Relaxed structures: FeCoGaAl

In FeCoGaAl, one Ga atom in 8 was replaced by Si, Zn or Cd. All runs used one cell of 32 atoms, in which the atoms and the lattice relaxed.

FeCoGaAl (P4mm), spin-polarized, relaxed in PBE:
{"group": "P4mm", "cell": {"a": 2.875, "c": 5.739}, "sites": [["Al", "1a", 0, 0, 0.501], ["Co", "1b", 0.5, 0.5, 0.2498], ["Fe", "1b", 0.5, 0.5, 0.7508], ["Ga", "1a", 0, 0, 0.9984]]}

Si substituting for Ga in FeCoGaAl (P4mm), 1 in 8, spin-polarized, relaxed in PBE:
{"group": "I4mm", "cell": {"a": 8.113, "c": 11.427}, "sites": [["Al", "2a", 0, 0, 0.2521], ["Al", "2a", 0, 0, 0.7495], ["Al", "4b", 0, 0.5, 0.2513], ["Al", "8c", 0.2498, 0.2498, 0.2511], ["Co", "8d", 0, 0.2437, 0.1221], ["Co", "8d", 0, 0.2507, 0.6253], ["Fe", "8d", 0, 0.2438, 0.8784], ["Fe", "8d", 0, 0.2512, 0.3751], ["Ga", "2a", 0, 0, 0.4982], ["Ga", "4b", 0, 0.5, 0.4989], ["Ga", "8c", 0.2482, 0.2482, 0.499], ["Si", "2a", 0, 0, 0.9964]]}

Zn substituting for Ga in FeCoGaAl (P4mm), 1 in 8, spin-polarized, relaxed in PBE:
{"group": "I4mm", "cell": {"a": 8.126, "c": 11.512}, "sites": [["Al", "2a", 0, 0, 0.2526], ["Al", "2a", 0, 0, 0.7494], ["Al", "4b", 0, 0.5, 0.2498], ["Al", "8c", 0.2489, 0.2489, 0.7502], ["Co", "8d", 0, 0.25, 0.3754], ["Co", "8d", 0, 0.2526, 0.8741], ["Fe", "8d", 0, 0.246, 0.1253], ["Fe", "8d", 0, 0.2523, 0.6244], ["Ga", "2a", 0, 0, 0.5026], ["Ga", "4b", 0, 0.5, 0.001], ["Ga", "8c", 0.2491, 0.2491, 0.0002], ["Zn", "2a", 0, 0, 0.9953]]}

Cd substituting for Ga in FeCoGaAl (P4mm), 1 in 8, spin-polarized, relaxed in PBE:
{"group": "I4mm", "cell": {"a": 8.172, "c": 11.577}, "sites": [["Al", "2a", 0, 0, 0.2496], ["Al", "2a", 0, 0, 0.7498], ["Al", "4b", 0, 0.5, 0.2507], ["Al", "8c", 0.2498, 0.2498, 0.2503], ["Cd", "2a", 0, 0, 0.9988], ["Co", "8d", 0, 0.2491, 0.3754], ["Co", "8d", 0, 0.258, 0.8715], ["Fe", "8d", 0, 0.2499, 0.6244], ["Fe", "8d", 0, 0.2575, 0.1281], ["Ga", "2a", 0, 0, 0.5002], ["Ga", "4b", 0, 0.5, 0], ["Ga", "8c", 0.2492, 0.2492, 0.0004]]}
